Computed properties of Fe3B (I-42m)

The starting structure is Materials Project mp-1181327.

Method
The geometry is from PBEsol (our DFT code, 420 eV cutoff) under symmetry constraints. Single-point runs followed with the hybrid HSE06 (our DFT code). Values from the machine-learned potential PET-OMat-S follow a separate relaxation.

Computing times, on virtual CPUs of a shared AMD EPYC server
Method | k-points | One run
PBEsol (our DFT code) | 8×8×8 | 4.4 min on 1 CPU
r2SCAN (VASP) | 8×8×8 | not given
OFR2 (VASP) | 8×8×8 | not given
HSE06 (our DFT code) | 8×8×8 | 3.7 min on 16 CPUs
HISS (our DFT code) | 8×8×8 | 4.3 min on 16 CPUs
PET-OMat-S | n/a | under 1 s on 1 CPU
PBEsol+DMFT (w2dynamics) | 10×10×10 | not given
One run is the wall time to compute the 16-atom cell from scratch, at fixed geometry with those k-points, plus any analysis of its bands, orbitals and charges, which differs between methods. DMFT's k-points and times are for primitive cells, which can have fewer atoms, and one run covers its bands and all the iterations of its loop.

HSE06 tends to make a metal's bands too wide and its moments too large, so a GGA is often nearer to measurement. The spins were started parallel, and another order may lie lower.

Structure
The crystal is tetragonal (I-42m). Its primitive cell in extended XYZ format, in Å:
16
Lattice="-4.2146 4.2146 2.0722 4.2146 -4.2146 2.0722 4.2146 4.2146 -2.0722" pbc="T T T"
B 1.755 0 1.036
B 0 1.755 3.108
B 2.459 4.215 -1.036
B 4.215 2.459 1.036
Fe 1.198 0 3.108
Fe 0 1.198 1.036
Fe 3.017 4.215 1.036
Fe 4.215 3.017 -1.036
Fe 5.002 0.788 -0.018
Fe 3.427 0.788 2.09
Fe -0.788 3.427 2.054
Fe 0.788 3.427 0.018
Fe 1.689 5.903 -0.068
Fe 2.526 1.689 0.068
Fe 2.526 -1.689 2.004
Fe 1.689 2.526 2.14

Properties
Formation energy (eV/atom): PBEsol gives −0.263, PET-OMat-S gives −0.200
Spin moment per atom (μB): PBEsol gives 1.30, HSE06 gives 1.93
Volume per atom (Å³): PBEsol gives 9.20, PET-OMat-S gives 9.59
Bulk modulus (GPa): PET-OMat-S gives 163

It has no band gap in PBEsol, and the states at the Fermi level are mainly Fe d. It has none in HSE06 or HISS either. Dynamical mean-field theory (PBEsol+DMFT in w2dynamics; U = 6.6 eV and J = 0.82 eV on Fe d) describes the paramagnet at 600 K. Such results depend on U and J. The paramagnet is a metal whose quasiparticles are damped, so its mass enhancement is rough. It has a mass enhancement of 2.2 and unscreened d moments of up to 1.0 μB.

Experiment
A sample of this composition has been made, with a cell that fits Pnma (Abrosimova et al., 2020).

Stability
At 0 K, PBEsol finds no imaginary vibration at the zone centre, though PET-OMat-S finds it unstable, with imaginary vibration at the zone centre (down to 62i cm⁻¹).